Relaxed structures: SnPtS4

Sheets with different numbers of (100) layers were taken from layered SnPtS4, stacked as in the bulk. Indices refer to the conventional cell of the ordered crystal (C2/m). On the hexagonal axes of the simpler crystal in which Sn and Pt aren't told apart, (100) is of the type {0001}. Each sheet stands free in vacuum, and its atoms and in-plane lattice relaxed.

A sheet of SnPtS4 (C2/m), 1 layer, relaxed in PBE+D3(BJ) (VASP):
12
Lattice="12.4034 0 0 0 3.6029 0 0 0 15.9744" pbc="T T F"
S 8.342 0 6.477
S 5.074 1.801 6.576
S 2.135 0 6.745
S 11.62 1.801 6.697
Pt 0.107 0 8
Sn 6.26 0 7.97
Pt 3.144 1.801 7.975
Sn 9.395 1.801 8.005
S 1.116 1.801 9.229
S 4.035 0 9.277
S 10.581 0 9.398
S 7.313 1.801 9.498

A sheet of SnPtS4 (C2/m), 2 layers, relaxed in PBE+D3(BJ) (VASP):
24
Lattice="12.4225 0 0 0 3.6058 0 0 0 21.5463" pbc="T T F"
S 8.418 0 6.433
S 5.098 1.803 6.563
S 11.73 1.803 6.748
S 2.193 0 6.82
Sn 6.324 0 7.918
Pt 3.215 1.803 8.032
Sn 9.46 1.803 7.975
Pt 0.169 0 8.072
S 4.152 0 9.297
S 1.188 1.803 9.302
S 10.605 0 9.391
S 7.365 1.803 9.436
S 11.57 1.803 12.11
S 2.36 0 12.249
S 8.331 0 12.155
S 5.325 1.803 12.245
Pt 6.343 0 13.474
Pt 3.298 1.803 13.514
Sn 0.189 0 13.628
Sn 9.475 1.803 13.571
S 4.32 0 14.726
S 7.205 1.803 14.798
S 1.415 1.803 14.983
S 10.517 0 15.114
